Hf2MoSe3Te3 (P3m1)

Hf2MoSe3Te3 was derived from Hf2TaSe3Te3 (P3m1; itself made from HfSe2 by substitution) by replacing Ta by Mo.

How was it computed?
Structure relaxed by r2SCAN+rVV10 in the program VASP. Also run on that structure: the hybrid HSE06 (VASP). Relaxed separately: rev-vdW-DF2 (VASP).

Computing times, on virtual CPUs of a shared Intel Xeon server
Method | k-points | One run
r2SCAN+rVV10 (VASP) | 10×10×2 | not given
rev-vdW-DF2 (VASP) | 10×10×2 | not given
r2SCAN (VASP) | 10×10×2 | not given
TM (VASP) | 10×10×2 | not given
HSE06 (VASP) | 10×10×2 | not given
PBEsol+DMFT (w2dynamics) | 10×10×2 | 8.4 min on 8 CPUs
One run is the wall time to compute the 9-atom cell from scratch, at fixed geometry with those k-points, plus any analysis of its bands, orbitals and charges, which differs between methods. HSE06 (VASP) takes its exact exchange from every second k-point along each axis. DMFT's k-points and times are for primitive cells, which can have fewer atoms, and one run covers its bands and all the iterations of its loop.

A machine-learned potential finds that this structure, once disturbed, distorts and gains at least 58 meV per atom. HSE06 tends to make a metal's bands too wide and its moments too large, so a GGA is often nearer to measurement. The density of states is a broadened average over interpolated bands, and can be 20% or more from the value at the Fermi level itself.

Where are the atoms?
The crystal is trigonal (P3m1). Its primitive cell in extended XYZ format, in Å:
9
Lattice="3.7245 0 0 -1.8623 3.2255 0 0 0 19.5185" pbc="T T T"
Se 1.862 1.075 4.96
Se 1.862 1.075 11.383
Se 0 2.15 14.524
Te 0 2.15 1.92
Te 0 2.15 8.159
Te 1.862 1.075 17.725
Hf 0 0 0.061
Hf 0 0 12.955
Mo 0 0 6.388

What does the calculation predict?
Property | r2SCAN+rVV10 | HSE06 | rev-vdW-DF2
Formation energy (eV/atom) | −0.882 | n/a | −0.757
Volume per atom (Å³) | 26.05 | n/a | 25.40
Density of states at E_F (states/eV per atom) | 0.29 | 0.16 | 0.35

It has no band gap in r2SCAN+rVV10, and the states at the Fermi level are mainly Mo d and Hf d. It has none in HSE06 either. Dynamical mean-field theory (PBEsol+DMFT in w2dynamics; U = 3.2 eV and J = 0.53 eV on Mo d; a static U of 3 eV on Se p and 2 eV on Te p) describes the paramagnet at 600 K. Such results depend on U and J, and some true Mott insulators stay metals. The paramagnet is a Fermi liquid. It has a mass enhancement of 1.2 and no large unscreened d moment.